Relaxed structures: NiSnO3

In NiSnO3, one Ni atom in 8 was replaced by Fe or Cu. All runs used one cell of 40 atoms, in which the atoms and the lattice relaxed.

NiSnO3 (R3c), spin-polarized, relaxed in PBEsol (Quantum ESPRESSO):
{"group": "R3c", "cell": {"a": 5.203, "c": 13.929}, "sites": [["Ni", "6a", 0, 0, 0.497], ["O", "18b", 0.0378, 0.3605, 0.065], ["Sn", "6a", 0, 0, 0.2931]]}

Fe substituting for Ni in NiSnO3 (R3c), 1 in 8, spin-polarized, relaxed in r2SCAN (VASP):
{"group": "R3", "cell": {"a": 10.459, "c": 14.028}, "sites": [["Fe", "3a", 0, 0, 0.9947], ["Ni", "3a", 0, 0, 0.5016], ["Ni", "9b", 0.1667, 0.8332, 0.3344], ["Ni", "9b", 0.1668, 0.3341, 0.8346], ["O", "9b", 0.0006, 0.1512, 0.1032], ["O", "9b", 0.0162, 0.3335, 0.9364], ["O", "9b", 0.0163, 0.8322, 0.9359], ["O", "9b", 0.0164, 0.6821, 0.436], ["O", "9b", 0.0172, 0.1818, 0.4359], ["O", "9b", 0.1511, 0.1497, 0.6028], ["O", "9b", 0.166, 0.4837, 0.4367], ["O", "9b", 0.1661, 0.6824, 0.9362], ["Sn", "3a", 0, 0, 0.2058], ["Sn", "3a", 0, 0, 0.7057], ["Sn", "9b", 0.0016, 0.5007, 0.2052], ["Sn", "9b", 0.1674, 0.335, 0.0396]]}

Fe substituting for Ni in NiSnO3 (R3c), 1 in 8, spin-polarized, relaxed in PBEsol (Quantum ESPRESSO):
{"group": "R3", "cell": {"a": 10.435, "c": 13.963}, "sites": [["Fe", "3a", 0, 0, 0.9966], ["Ni", "3a", 0, 0, 0.5037], ["Ni", "9b", 0.1666, 0.3341, 0.8365], ["Ni", "9b", 0.1668, 0.8331, 0.3362], ["O", "9b", 0.0189, 0.8382, 0.935], ["O", "9b", 0.0191, 0.6795, 0.4349], ["O", "9b", 0.0191, 0.3384, 0.9353], ["O", "9b", 0.0202, 0.1793, 0.4347], ["O", "9b", 0.1519, 0.0038, 0.1019], ["O", "9b", 0.1534, 0.1472, 0.6016], ["O", "9b", 0.1608, 0.4809, 0.4354], ["O", "9b", 0.1608, 0.6803, 0.935], ["Sn", "3a", 0, 0, 0.2081], ["Sn", "3a", 0, 0, 0.7072], ["Sn", "9b", 0.0017, 0.5006, 0.2065], ["Sn", "9b", 0.1676, 0.3358, 0.0414]]}

Cu substituting for Ni in NiSnO3 (R3c), 1 in 8, spin-polarized, relaxed in r2SCAN (VASP):
{"group": "R3", "cell": {"a": 10.438, "c": 14.009}, "sites": [["Cu", "3a", 0, 0, 0.9962], ["Ni", "3a", 0, 0, 0.5013], ["Ni", "9b", 0.0002, 0.5003, 0.0011], ["Ni", "9b", 0.1668, 0.8332, 0.8352], ["O", "9b", 0.0158, 0.3335, 0.9365], ["O", "9b", 0.016, 0.6821, 0.436], ["O", "9b", 0.0166, 0.1822, 0.4361], ["O", "9b", 0.0173, 0.8321, 0.9351], ["O", "9b", 0.151, 0.1499, 0.6028], ["O", "9b", 0.1531, 0.0012, 0.1039], ["O", "9b", 0.1661, 0.4837, 0.4364], ["O", "9b", 0.1666, 0.6825, 0.9362], ["Sn", "3a", 0, 0, 0.2043], ["Sn", "3a", 0, 0, 0.7057], ["Sn", "9b", 0, 0.4997, 0.7058], ["Sn", "9b", 0.0008, 0.5005, 0.2053]]}

Cu substituting for Ni in NiSnO3 (R3c), 1 in 8, spin-polarized, relaxed in PBEsol (Quantum ESPRESSO):
{"group": "R3", "cell": {"a": 10.412, "c": 13.948}, "sites": [["Cu", "3a", 0, 0, 0.9962], ["Ni", "3a", 0, 0, 0.5033], ["Ni", "9b", 0.0005, 0.5006, 0.0029], ["Ni", "9b", 0.1669, 0.334, 0.8376], ["O", "9b", 0.018, 0.338, 0.9357], ["O", "9b", 0.0182, 0.6797, 0.4348], ["O", "9b", 0.0193, 0.1799, 0.435], ["O", "9b", 0.0209, 0.8354, 0.9328], ["O", "9b", 0.1532, 0.147, 0.6019], ["O", "9b", 0.1571, 0.0071, 0.1033], ["O", "9b", 0.1611, 0.4808, 0.4354], ["O", "9b", 0.1624, 0.6806, 0.9353], ["Sn", "3a", 0, 0, 0.2049], ["Sn", "3a", 0, 0, 0.7075], ["Sn", "9b", 0.0003, 0.4995, 0.7076], ["Sn", "9b", 0.0013, 0.5009, 0.2067]]}
